Crystal record: La2PdZnAs2O2 (P-4m2)

The starting structure is a calculated one from the Open Quantum Materials Database.

We optimised the atoms and lattice with plane-wave r2SCAN in VASP, keeping the symmetry. We then ran the hybrid HSE06 (VASP) on the result. For comparison we relaxed it with PBEsol (VASP) and the machine-learned potential MACE-MPA-0.

Computing times, on virtual CPUs of a shared Intel Xeon server
Method | k-points | One run
r2SCAN (VASP) | 9×9×4 | not given
r2SCAN (GPAW) | 9×9×4 | 13 min on 8 CPUs
PBEsol (VASP) | 9×9×4 | not given
LAK (VASP) | 9×9×4 | not given
HSE06 (VASP) | 8×8×4 | not given
MACE-MPA-0 | n/a | under 1 s on 1 CPU
PBEsol+DMFT (w2dynamics) | 8×8×4 | not given
One run is the wall time to compute the 8-atom cell from scratch, at fixed geometry with those k-points, plus any analysis of its bands, orbitals and charges, which differs between methods. HSE06 (VASP) takes its exact exchange from every second k-point along each axis. DMFT's k-points and times are for primitive cells, which can have fewer atoms, and one run covers its bands and all the iterations of its loop.

HSE06 tends to make a metal's bands too wide and its moments too large, so a GGA is often nearer to measurement. The density of states is a broadened average over interpolated bands, and can be 20% or more from the value at the Fermi level itself.

The crystal is tetragonal (P-4m2). Its primitive cell in POSCAR format:
La2PdZnAs2O2
1.0
4.1026 0 0
0 4.1026 0
0 0 8.9247
O Zn As Pd La
2 1 2 1 2
Direct
0.5 0.5 0.5
0 0 0.5
0.5 0.5 0
0 0.5 0.8322
0.5 0 0.1678
0 0 0
0 0.5 0.3645
0.5 0 0.6355

Property | r2SCAN | HSE06 | PBEsol | MACE-MPA-0
Formation energy (eV/atom) | −2.067 | n/a | −1.902 | −1.918
Volume per atom (Å³) | 18.78 | n/a | 18.09 | 18.45
Bulk modulus (GPa) | n/a | n/a | n/a | 85
Density of states at E_F (states/eV per atom) | 0.44 | 0.32 | 0.44 | n/a

It has no band gap in r2SCAN, and the states at the Fermi level are mainly Pd d and As p. It has none in HSE06 either. Dynamical mean-field theory (PBEsol+DMFT in w2dynamics; U = 5.2 eV and J = 0.7 eV on Pd d; a static U of 2 eV on As p and 8 eV on O p; no 4f states) describes the paramagnet at 600 K. Such results depend on U and J, and some true Mott insulators stay metals. The paramagnet is a Fermi liquid. It has a mass enhancement of 1.0 and no large unscreened d moment.

At 0 K, MACE-MPA-0 finds no imaginary vibration in a supercell of 32 atoms.